BaCoCO2 (P4/mmm)

This crystal was built from SrCoCO2 (P4/mmm; itself made from SrCoO3 by substitution) by replacing Sr by Ba.

We optimised the atoms and lattice with plane-wave PBE in VASP, keeping the symmetry. We then ran r2SCAN (VASP) on the result. For comparison we relaxed it with the machine-learned potential CHGNet 0.3.0.

Computing times, on virtual CPUs of a shared server
Method | k-points | One run
PBE (VASP) | 9×9×10 | 3 min on 1 CPU
r2SCAN (VASP) | 9×9×10 | 12 min on 2 CPUs
CHGNet 0.3.0 | n/a | under 1 s on 1 CPU
One run is the wall time to compute the 5-atom cell from scratch, at fixed geometry with those k-points, plus any analysis of its bands, orbitals and charges, which differs between methods.

A machine-learned potential finds that this structure, once disturbed, distorts and gains at least 535 meV per atom. The formation energy's elemental references include diamond-cubic C. The density of states is a broadened average over interpolated bands, and can be 20% or more from the value at the Fermi level itself. Bulk BaCoCO2 was computed with parallel spins. At its relaxed geometry under PBE, the lower of two antiparallel starts ends within 15 meV per magnetic atom, so the true order is left open.

data_BaCoCO2
_symmetry_space_group_name_H-M 'P4/mmm'
_symmetry_Int_Tables_number 123
_cell_length_a 4.24
_cell_length_b 4.24
_cell_length_c 3.619
_cell_angle_alpha 90
_cell_angle_beta 90
_cell_angle_gamma 90
loop_
_atom_site_label
_atom_site_fract_x
_atom_site_fract_y
_atom_site_fract_z
C1 0 0 0.5
O1 0 0.5 0
Co1 0 0 0
Ba1 0.5 0.5 0.5

Property | Method and value
Formation energy (eV/atom) | PBE gives −0.549
Spin moment per atom (μB) | PBE gives 0.16, r2SCAN gives 0.09
Volume per atom (Å³) | PBE gives 13.01, CHGNet 0.3.0 gives 13.14
Bulk modulus (GPa) | CHGNet 0.3.0 gives 124
Density of states at E_F (states/eV per atom) | PBE gives 0.71, r2SCAN gives 0.51

It has no band gap in PBE.

At 0 K, CHGNet 0.3.0 finds it unstable, with imaginary vibration at the zone centre (down to 501i cm⁻¹).